Relaxed structures: Ni12P5

One point defect at a time was put into Ni12P5: Ni-on-P antisite (10-fold site); P interstitial. The perfect cell has 34 atoms. Its lattice was held, and the atoms relaxed.

Ni12P5 (P-1), relaxed in r2SCAN:
{"group": "P-1", "cell": {"a": 5.033, "b": 6.536, "c": 6.536, "alpha": 81.49, "beta": 67.37, "gamma": 67.37}, "sites": [["Ni", "2i", 0.0608, 0.3044, 0.5743], ["Ni", "2i", 0.067, 0.0644, 0.2983], ["Ni", "2i", 0.1314, 0.2983, 0.9357], ["Ni", "2i", 0.3653, 0.5742, 0.6956], ["Ni", "2i", 0.3654, 0.7018, 0.0643], ["Ni", "2i", 0.4297, 0.9357, 0.7018], ["P", "1a", 0, 0, 0], ["P", "2i", 0.195, 0.3916, 0.2184], ["P", "2i", 0.4134, 0.7816, 0.3916]]}

Ni12P5 (P-1), relaxed in r2SCAN+rVV10:
{"group": "P-1", "cell": {"a": 5.013, "b": 6.519, "c": 6.519, "alpha": 81.51, "beta": 67.41, "gamma": 67.41}, "sites": [["Ni", "2i", 0.0612, 0.5743, 0.3039], ["Ni", "2i", 0.0665, 0.2984, 0.065], ["Ni", "2i", 0.1316, 0.9354, 0.2985], ["Ni", "2i", 0.3651, 0.0645, 0.702], ["Ni", "2i", 0.3666, 0.6961, 0.5743], ["Ni", "2i", 0.4298, 0.7019, 0.9358], ["P", "1a", 0, 0, 0], ["P", "2i", 0.1949, 0.2185, 0.3918], ["P", "2i", 0.413, 0.3918, 0.7815]]}

A neutral Ni-on-P antisite (10-fold site) in Ni12P5 (P-1), 34-atom cell, relaxed in r2SCAN:
34
Lattice="4.2664 -4.2659 2.5172 4.2654 4.2659 -2.5155 -4.2644 4.2659 7.5483" pbc="T T T"
P 4.238 4.246 -2.486
Ni 3.208 2.723 -1.268
Ni 3.074 0.468 -0.176
Ni 5.001 1.731 0.126
Ni 1.554 -0.927 1.219
Ni 0.954 1.577 1.189
Ni 6.991 1.018 1.267
Ni 3.187 2.707 1.307
Ni 2.804 5.298 1.269
Ni 3.787 -1.103 2.232
Ni 1.136 3.784 2.246
P 2.607 0.777 2.41
P 4.322 4.206 2.449
P 5.933 -0.684 2.472
P -0.708 2.615 2.506
Ni 4.804 1.185 2.596
Ni 1.002 1.634 3.744
Ni 1.826 -0.806 3.825
Ni 3.252 2.69 3.8
Ni 2.699 5.186 3.751
P 4.992 1.644 5.022
P 1.653 3.532 5.082
P -1.668 5 5.1
Ni 0.497 5.416 5.089
Ni -0.523 3.115 5.202
Ni 3.234 0.476 5.465
Ni 1.009 1.483 6.248
Ni 1.515 -1.025 6.306
Ni 3.254 2.755 6.318
Ni -2.77 3.183 6.309
Ni 2.671 5.248 6.313
P -0.785 2.556 7.528
Ni 1.128 3.639 7.584
Ni 0.928 1.44 8.76

A neutral Ni-on-P antisite (10-fold site) in Ni12P5 (P-1), 34-atom cell, relaxed in PBEsol:
34
Lattice="4.2577 -4.2572 2.5034 4.2567 4.2572 -2.5018 -4.2557 4.2573 7.5071" pbc="T T T"
P 4.233 4.239 -2.472
Ni 3.21 2.715 -1.26
Ni 3.059 0.478 -0.165
Ni 4.994 1.715 0.108
Ni 1.559 -0.924 1.214
Ni 0.952 1.578 1.194
Ni 6.979 1.012 1.262
Ni 3.186 2.696 1.291
Ni 2.78 5.279 1.263
Ni 3.774 -1.116 2.254
Ni 1.156 3.756 2.324
P 2.611 0.77 2.408
P 4.305 4.196 2.438
P 5.915 -0.694 2.469
P -0.715 2.616 2.497
Ni 4.798 1.179 2.573
Ni 1.001 1.607 3.732
Ni 2.713 5.183 3.739
Ni 1.799 -0.822 3.8
Ni 3.253 2.679 3.776
P 4.999 1.635 4.991
P 1.642 3.523 5.036
Ni 0.503 5.412 5.031
Ni -0.53 3.113 5.133
P -1.66 5.004 5.056
Ni 3.208 0.501 5.374
Ni 0.995 1.495 6.218
Ni 1.518 -1.013 6.269
Ni 3.242 2.755 6.279
Ni -2.761 3.189 6.268
Ni 2.664 5.232 6.276
P -0.786 2.566 7.492
Ni 1.13 3.634 7.562
Ni 0.927 1.441 8.713

A neutral Ni-on-P antisite (10-fold site) in Ni12P5 (P-1), 34-atom cell, relaxed in r2SCAN+rVV10:
34
Lattice="4.2567 -4.2561 2.5074 4.2555 4.2561 -2.5055 -4.2544 4.2561 7.5184" pbc="T T T"
P 4.229 4.236 -2.474
Ni 3.204 2.715 -1.261
Ni 3.065 0.469 -0.177
Ni 4.988 1.724 0.123
Ni 1.554 -0.927 1.214
Ni 0.953 1.576 1.187
Ni 6.976 1.017 1.262
Ni 3.181 2.698 1.3
Ni 2.79 5.281 1.264
Ni 3.777 -1.109 2.237
Ni 1.144 3.768 2.278
P 2.604 0.77 2.401
P 4.311 4.195 2.438
P 5.919 -0.685 2.467
P -0.708 2.61 2.5
Ni 4.793 1.181 2.587
Ni 1.003 1.617 3.731
Ni 2.703 5.18 3.738
Ni 1.818 -0.812 3.808
Ni 3.246 2.684 3.784
P 4.985 1.64 5.002
P 1.647 3.526 5.055
P -1.664 4.993 5.074
Ni 0.497 5.407 5.054
Ni -0.526 3.107 5.154
Ni 3.217 0.486 5.418
Ni 1.001 1.489 6.224
Ni 1.514 -1.018 6.28
Ni 3.242 2.751 6.293
Ni -2.762 3.181 6.28
Ni 2.661 5.236 6.289
P -0.781 2.556 7.499
Ni 1.128 3.633 7.57
Ni 0.925 1.436 8.726

A neutral P interstitial in Ni12P5 (P-1), 34-atom cell, relaxed in r2SCAN:
{"group": "P-1", "cell": {"a": 6.536, "b": 6.537, "c": 9.662, "alpha": 105.98, "beta": 107.49, "gamma": 98.52}, "sites": [["Ni", "2i", 0.0272, 0.6012, 0.2993], ["Ni", "2i", 0.0501, 0.8663, 0.5675], ["Ni", "2i", 0.0632, 0.3606, 0.0661], ["Ni", "2i", 0.0887, 0.1262, 0.8232], ["Ni", "2i", 0.2855, 0.152, 0.2149], ["Ni", "2i", 0.2943, 0.3999, 0.4639], ["Ni", "2i", 0.2963, 0.9727, 0.4225], ["Ni", "2i", 0.3023, 0.9134, 0.9695], ["Ni", "2i", 0.314, 0.6473, 0.7237], ["Ni", "2i", 0.318, 0.5498, 0.9752], ["Ni", "2i", 0.4145, 0.6126, 0.2981], ["Ni", "2i", 0.4344, 0.0567, 0.7642], ["P", "1g", 0, 0.5, 0.5], ["P", "2i", 0.0141, 0.7629, 0.7625], ["P", "2i", 0.2094, 0.7676, 0.1553], ["P", "2i", 0.2321, 0.2438, 0.6561], ["P", "2i", 0.3902, 0.2715, 0.0474], ["P", "2i", 0.4257, 0.7667, 0.5553]]}

A neutral P interstitial in Ni12P5 (P-1), 34-atom cell, relaxed in PBEsol:
{"group": "P-1", "cell": {"a": 6.519, "b": 6.521, "c": 9.622, "alpha": 106.15, "beta": 107.41, "gamma": 98.47}, "sites": [["Ni", "2i", 0.0297, 0.6031, 0.2991], ["Ni", "2i", 0.0523, 0.868, 0.5673], ["Ni", "2i", 0.0641, 0.3606, 0.0662], ["Ni", "2i", 0.0871, 0.1247, 0.8232], ["Ni", "2i", 0.286, 0.1513, 0.2139], ["Ni", "2i", 0.2961, 0.3979, 0.4638], ["Ni", "2i", 0.2973, 0.9757, 0.4224], ["Ni", "2i", 0.3019, 0.9118, 0.9688], ["Ni", "2i", 0.3149, 0.6465, 0.7245], ["Ni", "2i", 0.3149, 0.5449, 0.9702], ["Ni", "2i", 0.4145, 0.6111, 0.2972], ["Ni", "2i", 0.4341, 0.0586, 0.767], ["P", "1g", 0, 0.5, 0.5], ["P", "2i", 0.0123, 0.7614, 0.7611], ["P", "2i", 0.2104, 0.7669, 0.1546], ["P", "2i", 0.2329, 0.2456, 0.6572], ["P", "2i", 0.391, 0.2704, 0.0462], ["P", "2i", 0.4212, 0.7666, 0.5546]]}

A neutral P interstitial in Ni12P5 (P-1), 34-atom cell, relaxed in r2SCAN+rVV10:
{"group": "P-1", "cell": {"a": 6.519, "b": 6.521, "c": 9.63, "alpha": 106.06, "beta": 107.45, "gamma": 98.5}, "sites": [["Ni", "2i", 0.0281, 0.6019, 0.2995], ["Ni", "2i", 0.0517, 0.8666, 0.5673], ["Ni", "2i", 0.0636, 0.3609, 0.0662], ["Ni", "2i", 0.0878, 0.1255, 0.8229], ["Ni", "2i", 0.2861, 0.152, 0.2146], ["Ni", "2i", 0.2947, 0.3985, 0.4641], ["Ni", "2i", 0.2965, 0.9733, 0.4218], ["Ni", "2i", 0.3019, 0.9126, 0.969], ["Ni", "2i", 0.3139, 0.6467, 0.7236], ["Ni", "2i", 0.3165, 0.5476, 0.9729], ["Ni", "2i", 0.4141, 0.6116, 0.2976], ["Ni", "2i", 0.4342, 0.0576, 0.7661], ["P", "1g", 0, 0.5, 0.5], ["P", "2i", 0.013, 0.7622, 0.7618], ["P", "2i", 0.2099, 0.7674, 0.1548], ["P", "2i", 0.2326, 0.2444, 0.6565], ["P", "2i", 0.3906, 0.2711, 0.0469], ["P", "2i", 0.4238, 0.7667, 0.5549]]}
